Trigonal V4Pt from first principles

The starting structure is a calculated one from the Alexandria database (agm005545191).

Method
The geometry is from r2SCAN (VASP, 500 eV cutoff) under symmetry constraints. Single-point runs followed with TASK (VASP). Values from PBEsol (Quantum ESPRESSO) and the machine-learned potential PET-MAD-S 1.6 follow a separate relaxation.

Computing times, on virtual CPUs of a shared Intel Xeon server
Method | k-points | One run
r2SCAN (VASP) | 11×11×11 | not given
r2SCAN (GPAW) | 11×11×11 | 3.5 min on 8 CPUs
PBEsol (Quantum ESPRESSO) | 11×11×11 | not given
TASK (VASP) | 11×11×11 | not given
PET-MAD-S 1.6 | n/a | under 1 s on 1 CPU
One run is the wall time to compute the 5-atom cell from scratch, at fixed geometry with those k-points, plus any analysis of its bands, orbitals and charges, which differs between methods.

TASK is a meta-GGA for band gaps, whose exchange depends strongly on the kinetic energy density, with LDA correlation. The density of states is a broadened average over interpolated bands, and can be 20% or more from the value at the Fermi level itself.

Structure
The crystal is trigonal, R-3m (No. 166, hexagonal axes), with a = 4.235 Å, c = 13.048 Å. Its sites are V 6c (0, 0, 0.2017), 6c (0, 0, 0.4070); Pt 3a (0, 0, 0).

Stability
At 0 K, PET-MAD-S 1.6 finds no imaginary vibration in a supercell of 40 atoms.

Properties
Method | Formation energy (eV/atom) | Volume per atom (Å³) | Bulk modulus (GPa) | Density of states at E_F (states/eV per atom)
r2SCAN | −0.324 | 13.51 | n/a | 0.95
PBEsol | −0.293 | 13.19 | n/a | 1.01
PET-MAD-S 1.6 | −0.319 | 13.50 | 191 | n/a
TASK | n/a | n/a | n/a | 0.87

It has no band gap in r2SCAN, and the states at the Fermi level are mainly V d.